Computed properties of Sn5CdS6 (C2/m)

This crystal was derived from Pb5CdS6 (C2/m) by replacing Pb by Sn.

The geometry is from HSE06 (our DFT code, 420 eV cutoff) under symmetry constraints. Single-point runs followed with G0W0@r2SCAN (VASP). Values from r2SCAN (our DFT code) follow a separate relaxation.

Computing times, on virtual CPUs of a shared AMD EPYC server
Method | k-points | One run
HSE06 (our DFT code) | 5×5×4 | 56 s on 6 CPUs
HSE06 (VASP) | 3×3×3 | not given
r2SCAN (our DFT code) | 5×5×4 | 67 s on 1 CPU
SCAN+rVV10 (VASP) | 5×5×4 | not given
revTPSS (VASP) | 5×5×4 | not given
G0W0@r2SCAN (VASP) | 2×2×2 | not given
One run is the wall time to compute the 12-atom cell from scratch, at fixed geometry with those k-points, plus any analysis of its bands, orbitals and charges, which differs between methods. Semilocal runs correct the energies, forces and stresses of HSE06 (VASP) for a coarse k-mesh, and a single run's time leaves them out.

A machine-learned potential finds that this structure, once disturbed, distorts and gains at least 13 meV per atom. The G0W0@r2SCAN gap is rough, as its basis and k-mesh aren't fully converged. The formation energy's elemental references include the S8 molecule.

The crystal is monoclinic (C2/m). Its primitive cell in extended XYZ format, in Å:
12
Lattice="3.5578 -6.0665 0.0085 3.5578 6.0665 0.0085 -2.3726 0 6.7404" pbc="T T T"
S 0.075 0 5.18
S 4.668 0 1.577
S 3.475 -1.918 4.936
S 1.268 1.918 1.821
S 1.268 -1.918 1.821
S 3.475 1.918 4.936
Cd 2.371 0 3.379
Sn 0 0 0
Sn 3.558 -1.918 0.008
Sn 3.558 1.918 0.008
Sn 2.371 -3.934 3.379
Sn 2.371 3.934 3.379

Cd has 6 S at 2.71 to 2.92 Å; Sn has 6 S at 2.71 to 3.15 Å.

At 0 K, PBEsol in our DFT code finds no imaginary vibration at the zone centre.

Property | HSE06 | G0W0@r2SCAN | r2SCAN
Band gap (eV) | 0.57 | 0.43 | 0.36
Formation energy (eV/atom) | −0.395 | n/a | −0.460
Volume per atom (Å³) | 24.27 | n/a | 24.22
Harmonic-mean electron mass (m_e) | n/a | n/a | 0.205

In HSE06 the gap is indirect. PBEsol in our DFT code disagrees on the band gap, giving 0.00 eV.